Relaxed structures: MgMn2Rh3

In MgMn2Rh3, one Mg atom in 4 was replaced by Cd or Sn. All runs used one cell of 24 atoms, in which the atoms and the lattice relaxed.

Cd substituting for Mg in MgMn2Rh3 (P4/mmm), 1 in 4, spin-polarized, relaxed in r2SCAN:
{"group": "I4/mmm", "cell": {"a": 6.081, "c": 18.535}, "sites": [["Cd", "2a", 0, 0, 0], ["Mg", "2b", 0, 0, 0.5], ["Mg", "4c", 0, 0.5, 0], ["Mn", "4e", 0, 0, 0.168], ["Mn", "4e", 0, 0, 0.3303], ["Mn", "8g", 0, 0.5, 0.1689], ["Rh", "8f", 0.25, 0.25, 0.25], ["Rh", "16m", 0.2464, 0.2464, 0.4098]]}

Cd substituting for Mg in MgMn2Rh3 (P4/mmm), 1 in 4, spin-polarized, relaxed in PBEsol:
{"group": "I4/mmm", "cell": {"a": 5.977, "c": 18.565}, "sites": [["Cd", "2a", 0, 0, 0], ["Mg", "2b", 0, 0, 0.5], ["Mg", "4c", 0, 0.5, 0], ["Mn", "4e", 0, 0, 0.1686], ["Mn", "4e", 0, 0, 0.3305], ["Mn", "8g", 0, 0.5, 0.1693], ["Rh", "8f", 0.25, 0.25, 0.25], ["Rh", "16m", 0.2475, 0.2475, 0.4066]]}

Sn substituting for Mg in MgMn2Rh3 (P4/mmm), 1 in 4, spin-polarized, relaxed in r2SCAN:
{"group": "I4/mmm", "cell": {"a": 6.107, "c": 18.414}, "sites": [["Mg", "2b", 0, 0, 0.5], ["Mg", "4c", 0, 0.5, 0], ["Mn", "4e", 0, 0, 0.1698], ["Mn", "4e", 0, 0, 0.3317], ["Mn", "8g", 0, 0.5, 0.1686], ["Rh", "8f", 0.25, 0.25, 0.25], ["Rh", "16m", 0.2496, 0.2496, 0.0881], ["Sn", "2a", 0, 0, 0]]}

Sn substituting for Mg in MgMn2Rh3 (P4/mmm), 1 in 4, spin-polarized, relaxed in PBEsol:
{"group": "I4/mmm", "cell": {"a": 6.018, "c": 18.356}, "sites": [["Mg", "2b", 0, 0, 0.5], ["Mg", "4c", 0, 0.5, 0], ["Mn", "4e", 0, 0, 0.1704], ["Mn", "4e", 0, 0, 0.3317], ["Mn", "8g", 0, 0.5, 0.1691], ["Rh", "8f", 0.25, 0.25, 0.25], ["Rh", "16m", 0.2492, 0.2492, 0.0913], ["Sn", "2a", 0, 0, 0]]}
